Relaxed structures: Ca2SiO4

Films of Ca2SiO4 with (001) faces were cut to different thicknesses. Each has the bulk's composition, and bare surfaces. The in-plane lattice was held at the bulk's, and all atoms relaxed.

The (001) surface of Ca2SiO4 (I4/mmm), 5.8 Å film, relaxed in HSE06:
7
Lattice="3.5669 0 0 0 3.5669 0 0 0 16.6167" pbc="T T F"
O 1.783 1.783 6.512
Ca 0 0 6.632
O 1.783 0 8.308
O 0 1.783 8.308
Si 1.783 1.783 8.308
Ca 0 0 9.984
O 1.783 1.783 10.105

The (001) surface of Ca2SiO4 (I4/mmm), 5.8 Å film, relaxed in PBEsol:
7
Lattice="3.5654 0 0 0 3.5654 0 0 0 16.6167" pbc="T T F"
O 1.783 1.783 6.506
Ca 0 0 6.635
O 1.783 0 8.308
O 0 1.783 8.308
Si 1.783 1.783 8.308
Ca 0 0 9.981
O 1.783 1.783 10.111

The (001) surface of Ca2SiO4 (I4/mmm), 5.8 Å film, relaxed in r2SCAN:
7
Lattice="3.5665 0 0 0 3.5665 0 0 0 16.6167" pbc="T T F"
O 1.783 1.783 6.507
Ca 0 0 6.625
O 1.783 0 8.308
O 0 1.783 8.308
Si 1.783 1.783 8.308
Ca 0 0 9.991
O 1.783 1.783 10.11

The (001) surface of Ca2SiO4 (I4/mmm), 11.6 Å film, relaxed in HSE06:
14
Lattice="3.5669 0 0 0 3.5669 0 0 0 22.4058" pbc="T T F"
O 1.783 1.783 6.496
Ca 0 0 6.627
O 1.783 0 8.297
O 0 1.783 8.297
Si 1.783 1.783 8.283
Ca 0 0 9.999
O 1.783 1.783 10.095
O 0 0 12.311
Ca 1.783 1.783 12.407
Si 0 0 14.123
O 1.783 0 14.109
O 0 1.783 14.109
Ca 1.783 1.783 15.779
O 0 0 15.909

The (001) surface of Ca2SiO4 (I4/mmm), 11.6 Å film, relaxed in PBEsol:
14
Lattice="3.5654 0 0 0 3.5654 0 0 0 22.4058" pbc="T T F"
O 1.783 1.783 6.501
Ca 0 0 6.642
O 1.783 0 8.308
O 0 1.783 8.308
Si 1.783 1.783 8.292
Ca 0 0 10.009
O 1.783 1.783 10.113
O 0 0 12.293
Ca 1.783 1.783 12.397
Si 0 0 14.114
O 1.783 0 14.098
O 0 1.783 14.098
Ca 1.783 1.783 15.764
O 0 0 15.905

The (001) surface of Ca2SiO4 (I4/mmm), 11.6 Å film, relaxed in r2SCAN:
14
Lattice="3.5665 0 0 0 3.5665 0 0 0 22.4058" pbc="T T F"
O 1.783 1.783 6.488
Ca 0 0 6.616
O 1.783 0 8.293
O 0 1.783 8.293
Si 1.783 1.783 8.279
Ca 0 0 10.001
O 1.783 1.783 10.098
O 0 0 12.308
Ca 1.783 1.783 12.405
Si 0 0 14.127
O 1.783 0 14.113
O 0 1.783 14.113
Ca 1.783 1.783 15.79
O 0 0 15.918

The (001) surface of Ca2SiO4 (I4/mmm), 17.4 Å film, relaxed in HSE06:
21
Lattice="3.5669 0 0 0 3.5669 0 0 0 28.195" pbc="T T F"
O 1.783 1.783 6.485
Ca 0 0 6.615
O 1.783 0 8.285
O 0 1.783 8.285
Si 1.783 1.783 8.272
Ca 0 0 9.986
O 1.783 1.783 10.084
O 0 0 12.296
Ca 1.783 1.783 12.401
Si 0 0 14.097
O 1.783 0 14.097
O 0 1.783 14.097
Ca 1.783 1.783 15.794
O 0 0 15.899
O 1.783 1.783 18.111
Ca 0 0 18.209
O 1.783 0 19.91
O 0 1.783 19.91
Si 1.783 1.783 19.923
Ca 0 0 21.58
O 1.783 1.783 21.71

The (001) surface of Ca2SiO4 (I4/mmm), 17.4 Å film, relaxed in PBEsol:
21
Lattice="3.5654 0 0 0 3.5654 0 0 0 28.195" pbc="T T F"
O 1.783 1.783 6.5
Ca 0 0 6.641
O 1.783 0 8.307
O 0 1.783 8.307
Si 1.783 1.783 8.292
Ca 0 0 10.007
O 1.783 1.783 10.113
O 0 0 12.289
Ca 1.783 1.783 12.402
Si 0 0 14.097
O 1.783 0 14.097
O 0 1.783 14.097
Ca 1.783 1.783 15.793
O 0 0 15.906
O 1.783 1.783 18.082
Ca 0 0 18.188
O 1.783 0 19.888
O 0 1.783 19.888
Si 1.783 1.783 19.903
Ca 0 0 21.554
O 1.783 1.783 21.695

The (001) surface of Ca2SiO4 (I4/mmm), 17.4 Å film, relaxed in r2SCAN:
21
Lattice="3.5665 0 0 0 3.5665 0 0 0 28.195" pbc="T T F"
O 1.783 1.783 6.472
Ca 0 0 6.601
O 1.783 0 8.278
O 0 1.783 8.278
Si 1.783 1.783 8.264
Ca 0 0 9.984
O 1.783 1.783 10.083
O 0 0 12.29
Ca 1.783 1.783 12.395
Si 0 0 14.097
O 1.783 0 14.097
O 0 1.783 14.097
Ca 1.783 1.783 15.8
O 0 0 15.905
O 1.783 1.783 18.112
Ca 0 0 18.211
O 1.783 0 19.917
O 0 1.783 19.917
Si 1.783 1.783 19.931
Ca 0 0 21.594
O 1.783 1.783 21.722
